Relaxed structures: SnReSe4

Hydrostatic pressure was applied to SnReSe4. The atoms and the lattice relaxed at each pressure.

SnReSe4 (P3m1), at 0.5 GPa, spin-polarized, relaxed in rev-vdW-DF2 (VASP):
{"group": "P3m1", "cell": {"a": 3.683, "c": 11.849}, "sites": [["Re", "1a", 0, 0, 0.1283], ["Se", "1a", 0, 0, 0.7617], ["Se", "1b", "1/3", "2/3", 0.0077], ["Se", "1b", "1/3", "2/3", 0.4817], ["Se", "1c", "2/3", "1/3", 0.2484], ["Sn", "1c", "2/3", "1/3", 0.6222]]}

SnReSe4 (P3m1), at 1 GPa, spin-polarized, relaxed in rev-vdW-DF2 (VASP):
{"group": "P3m1", "cell": {"a": 3.675, "c": 11.751}, "sites": [["Re", "1a", 0, 0, 0.1282], ["Se", "1a", 0, 0, 0.763], ["Se", "1b", "1/3", "2/3", 0.0064], ["Se", "1b", "1/3", "2/3", 0.4805], ["Se", "1c", "2/3", "1/3", 0.2496], ["Sn", "1c", "2/3", "1/3", 0.6223]]}

SnReSe4 (P3m1), at 1.5 GPa, spin-polarized, relaxed in rev-vdW-DF2 (VASP):
{"group": "P3m1", "cell": {"a": 3.667, "c": 11.665}, "sites": [["Re", "1a", 0, 0, 0.1283], ["Se", "1a", 0, 0, 0.764], ["Se", "1b", "1/3", "2/3", 0.0054], ["Se", "1b", "1/3", "2/3", 0.4794], ["Se", "1c", "2/3", "1/3", 0.2507], ["Sn", "1c", "2/3", "1/3", 0.6223]]}

SnReSe4 (P3m1), at 2 GPa, spin-polarized, relaxed in rev-vdW-DF2 (VASP):
{"group": "P3m1", "cell": {"a": 3.66, "c": 11.592}, "sites": [["Re", "1a", 0, 0, 0.1281], ["Se", "1a", 0, 0, 0.7651], ["Se", "1b", "1/3", "2/3", 0.0043], ["Se", "1b", "1/3", "2/3", 0.4786], ["Se", "1c", "2/3", "1/3", 0.2514], ["Sn", "1c", "2/3", "1/3", 0.6225]]}
